Relaxed structures: SiO2

In SiO2, every Si atom was replaced by Ge or Sn. Each began in the structure of SiO2, and the atoms and the lattice relaxed within its symmetry.

GeO2 (C2), relaxed in PBE (VASP):
{"group": "C2", "cell": {"a": 7.945, "b": 12.773, "c": 5.21, "beta": 114.07}, "sites": [["Ge", "2a", 0, 0.9481, 0], ["Ge", "2b", 0, 0.0976, 0.5], ["Ge", "4c", 0.1299, 0.3039, 0.8098], ["O", "2a", 0, 0.271, 0], ["O", "2b", 0, 0.3767, 0.5], ["O", "4c", 0.098, 0.0215, 0.3126], ["O", "4c", 0.174, 0.8716, 0.9635], ["O", "4c", 0.1872, 0.179, 0.7139]]}

SnO2 (C2), relaxed in PBE (VASP):
{"group": "C2", "cell": {"a": 8.797, "b": 14.265, "c": 5.815, "beta": 113.76}, "sites": [["O", "2a", 0, 0.6868, 0], ["O", "2b", 0, 0.5785, 0.5], ["O", "4c", 0.0981, 0.3317, 0.8131], ["O", "4c", 0.1751, 0.1839, 0.4613], ["O", "4c", 0.1849, 0.4913, 0.2096], ["Sn", "2a", 0, 0.4083, 0], ["Sn", "2b", 0, 0.2598, 0.5], ["Sn", "4c", 0.13, 0.6153, 0.3103]]}
